Relaxed structures: In4GaTe4Se

One point defect at a time was put into In4GaTe4Se: Te vacancy (site 1 of 4); In-on-Te antisite (site 2 of 4). The perfect cell has 30 atoms. Its lattice was held, and the atoms relaxed.

In4GaTe4Se (Imm2), relaxed in r2SCAN:
{"group": "Imm2", "cell": {"a": 4.311, "b": 6.094, "c": 21.632}, "sites": [["Ga", "2a", 0, 0, 0.2076], ["In", "2a", 0, 0, 0.0055], ["In", "2a", 0, 0, 0.3877], ["In", "2a", 0, 0, 0.5984], ["In", "2a", 0, 0, 0.7988], ["Se", "2b", 0, 0.5, 0.7991], ["Te", "2b", 0, 0.5, 0.2015], ["Te", "2b", 0, 0.5, 0.3994], ["Te", "2b", 0, 0.5, 0.6049], ["Te", "2b", 0, 0.5, 0.9971]]}

A neutral Te vacancy (site 1 of 4) in In4GaTe4Se (Imm2), 30-atom cell, relaxed in r2SCAN:
29
Lattice="4.3109 6.0937 0 8.6219 -6.0937 0 -2.1555 -3.0469 -10.8159" pbc="T T T"
Te 6.442 -0.072 -10.812
Te 2.18 0.072 -10.812
In 6.472 -8.944 -10.666
In 6.46 -3.243 -10.666
In 2.155 -3.047 -10.62
In 4.842 -6.146 -9.242
In 8.091 -6.041 -9.242
In 4.311 0 -8.667
Te 4.261 -3.063 -8.424
Te 0.05 -3.031 -8.424
Te 8.622 -3.047 -8.397
Ga 2.155 -3.047 -6.404
Te 2.151 -0.013 -6.388
Te 6.47 0.013 -6.388
Te 6.466 -6.094 -6.339
Ga 10.683 -3.05 -6.347
Ga 6.56 -3.044 -6.347
In 4.311 0 -4.393
Se 4.234 -3.034 -4.265
Se 8.622 -3.047 -4.31
In 0.008 0.001 -4.322
In 8.614 -0.001 -4.322
Se 4.388 3.034 -4.265
In 6.373 -3.061 -2.439
In 2.249 3.061 -2.439
In 6.466 3.047 -2.335
Te 2.219 -0.016 -2.167
Te 6.403 0.016 -2.167
Te 10.777 0 -2.167

A neutral Te vacancy (site 1 of 4) in In4GaTe4Se (Imm2), 30-atom cell, relaxed in PBEsol:
29
Lattice="4.268 6.0214 0 8.5361 -6.0214 0 -2.134 -3.0107 -10.6677" pbc="T T T"
In 6.402 -8.781 -10.502
In 6.402 -3.262 -10.502
In 2.134 -3.011 -10.469
In 4.779 -6.082 -9.119
In 8.025 -5.961 -9.119
In 4.268 0 -8.549
Te 0.031 -2.977 -8.285
Te 4.237 -3.044 -8.285
Te 8.536 -3.011 -8.237
Te 2.097 0.003 -6.356
Te 6.44 -0.003 -6.356
Te 6.402 -6.021 -6.303
Ga 2.134 -3.011 -6.268
Ga 6.439 -3.005 -6.205
Ga 10.633 -3.017 -6.205
In 4.268 0 -4.368
In 8.537 -6.01 -4.266
Se 4.239 -3.006 -4.277
Se 8.536 -3.011 -4.266
In 8.535 -0.011 -4.266
Se 4.297 3.006 -4.277
In 6.326 -3.018 -2.375
In 2.21 3.018 -2.375
In 6.402 3.011 -2.313
Te 2.185 -0.004 -2.123
Te 6.351 0.004 -2.123
Te 10.67 0 -2.111
Te 8.519 2.926 -0.011
Te 4.285 3.095 -0.011

A neutral In-on-Te antisite (site 2 of 4) in In4GaTe4Se (Imm2), 30-atom cell, relaxed in r2SCAN:
30
Lattice="4.3109 6.0937 0 8.6219 -6.0937 0 -2.1555 -3.0469 -10.8159" pbc="T T T"
In 6.553 -3.052 -10.734
In 2.155 -3.047 -10.708
In 10.69 -3.042 -10.734
In 4.319 -6.093 -8.709
In 8.614 -6.095 -8.709
In 4.311 0 -8.664
Te -0.054 -3.05 -8.626
Te 4.365 -3.044 -8.626
Te 8.622 -3.047 -8.458
Te 6.466 -6.094 -6.516
Te 2.105 -0.003 -6.399
Te 6.517 0.003 -6.399
Ga 6.489 -3.057 -6.312
Ga 2.155 -3.047 -6.275
Ga 10.755 -3.036 -6.312
Se 4.23 -2.962 -4.393
Se 8.622 -3.047 -4.439
Se 4.392 2.962 -4.393
In 8.562 -6.04 -4.286
In 8.682 -0.054 -4.286
In 4.311 0 -4.349
In 6.455 -3.133 -2.45
In 10.789 -2.96 -2.45
In 6.466 3.047 -2.422
Te 6.402 -0.087 -2.175
Te 2.219 0.087 -2.175
In 10.777 0 -2.13
Te 4.281 -3.002 -0.036
Te 8.622 -3.047 -0.038
Te 4.341 3.002 -0.036

A neutral In-on-Te antisite (site 2 of 4) in In4GaTe4Se (Imm2), 30-atom cell, relaxed in PBEsol:
30
Lattice="4.268 6.0214 0 8.5361 -6.0214 0 -2.134 -3.0107 -10.6677" pbc="T T T"
In 6.479 -3.013 -10.565
In 10.593 -3.009 -10.565
In 2.134 -3.011 -10.538
In 4.271 -6.028 -8.603
In 8.533 -6.015 -8.603
In 4.268 0 -8.548
Te -0.058 -3.009 -8.44
Te 4.326 -3.013 -8.44
Te 8.536 -3.011 -8.309
Te 6.402 -6.021 -6.425
Te 2.076 0.006 -6.33
Te 6.46 -0.006 -6.33
Ga 2.134 -3.011 -6.24
Ga 6.406 -3.025 -6.205
Ga 10.666 -2.996 -6.205
Se 4.229 -2.96 -4.385
Se 8.536 -3.011 -4.393
Se 4.307 2.96 -4.385
In 4.268 0 -4.287
In 8.475 -6.001 -4.217
In 8.597 -0.02 -4.217
In 6.394 -3.091 -2.425
In 10.678 -2.93 -2.425
In 6.402 3.011 -2.415
Te 6.357 -0.082 -2.121
In 10.67 0 -2.078
Te 2.179 0.082 -2.121
Te 4.244 -2.985 -0.065
Te 8.536 -3.011 -0.072
Te 4.292 2.985 -0.065
